Relaxed structures: LiNbO2

Hydrostatic pressure was applied to LiNbO2. The atoms and the lattice relaxed at each pressure.

LiNbO2 (P63/mmc), relaxed in vdW-DF-cx (SIESTA):
{"group": "P6_3/mmc", "cell": {"a": 2.905, "c": 10.493}, "sites": [["Li", "2a", 0, 0, 0], ["Nb", "2d", "1/3", "2/3", 0.75], ["O", "4f", "1/3", "2/3", 0.1236]]}

LiNbO2 (P63/mmc), at 4 GPa, relaxed in PBEsol (Quantum ESPRESSO):
{"group": "P6_3/mmc", "cell": {"a": 2.875, "c": 10.26}, "sites": [["Li", "2a", 0, 0, 0], ["Nb", "2d", "1/3", "2/3", 0.75], ["O", "4f", "1/3", "2/3", 0.1218]]}

LiNbO2 (P63/mmc), at 8 GPa, relaxed in PBEsol (Quantum ESPRESSO):
{"group": "P6_3/mmc", "cell": {"a": 2.86, "c": 10.142}, "sites": [["Li", "2a", 0, 0, 0], ["Nb", "2d", "1/3", "2/3", 0.75], ["O", "4f", "1/3", "2/3", 0.1204]]}

LiNbO2 (P63/mmc), at 16 GPa, relaxed in PBEsol (Quantum ESPRESSO):
{"group": "P6_3/mmc", "cell": {"a": 2.834, "c": 9.945}, "sites": [["Li", "2a", 0, 0, 0], ["Nb", "2d", "1/3", "2/3", 0.75], ["O", "4f", "1/3", "2/3", 0.1181]]}

LiNbO2 (P63/mmc), at 16 GPa, relaxed in vdW-DF-cx (SIESTA):
{"group": "P6_3/mmc", "cell": {"a": 2.845, "c": 10.03}, "sites": [["Li", "2a", 0, 0, 0], ["Nb", "2d", "1/3", "2/3", 0.75], ["O", "4f", "1/3", "2/3", 0.1183]]}
